Relaxed structures: Ti2GaAl

One point defect at a time was put into strained Ti2GaAl: Al vacancy; Ga vacancy. The perfect cell has 32 atoms. Its lattice was held, and the atoms relaxed.

Ti2GaAl (Cmmm), under +0.75% of biaxial strain in the (100) plane ({100} on the underlying tetragonal axes), relaxed in PBEsol (GPAW):
{"group": "Cmmm", "cell": {"a": 5.537, "b": 8.015, "c": 2.82}, "sites": [["Al", "2a", 0, 0, 0], ["Ga", "2b", 0, 0.5, 0], ["Ti", "4f", 0.25, 0.25, 0.5]]}

A neutral Al vacancy in Ti2GaAl (Cmmm), under +0.75% of biaxial strain in the (100) plane ({100} on the underlying tetragonal axes), 32-atom cell, relaxed in PBEsol (GPAW):
{"group": "Fmmm", "cell": {"a": 11.074, "b": 11.28, "c": 16.029}, "sites": [["Al", "4b", 0, 0, 0.5], ["Al", "8d", 0.25, 0, 0.25], ["Al", "8f", 0.25, 0.25, 0.25], ["Al", "8h", 0, 0.2475, 0.5], ["Ga", "8c", 0, 0.25, 0.25], ["Ga", "8e", 0.25, 0.25, 0], ["Ga", "8g", 0.2495, 0, 0], ["Ga", "8i", 0, 0, 0.2469], ["Ti", "32p", 0.1245, 0.1245, 0.3731], ["Ti", "32p", 0.1251, 0.1252, 0.1228]]}

A neutral Ga vacancy in Ti2GaAl (Cmmm), under +0.75% of biaxial strain in the (100) plane ({100} on the underlying tetragonal axes), 32-atom cell, relaxed in PBEsol (GPAW):
{"group": "Fmmm", "cell": {"a": 11.074, "b": 11.28, "c": 16.029}, "sites": [["Al", "8c", 0, 0.25, 0.25], ["Al", "8e", 0.25, 0.25, 0], ["Al", "8g", 0.2497, 0, 0.5], ["Al", "8i", 0, 0, 0.2529], ["Ga", "4a", 0, 0, 0], ["Ga", "8d", 0.25, 0, 0.25], ["Ga", "8f", 0.25, 0.25, 0.25], ["Ga", "8h", 0, 0.2485, 0.5], ["Ti", "32p", 0.1247, 0.1243, 0.1271], ["Ti", "32p", 0.1257, 0.1261, 0.3761]]}
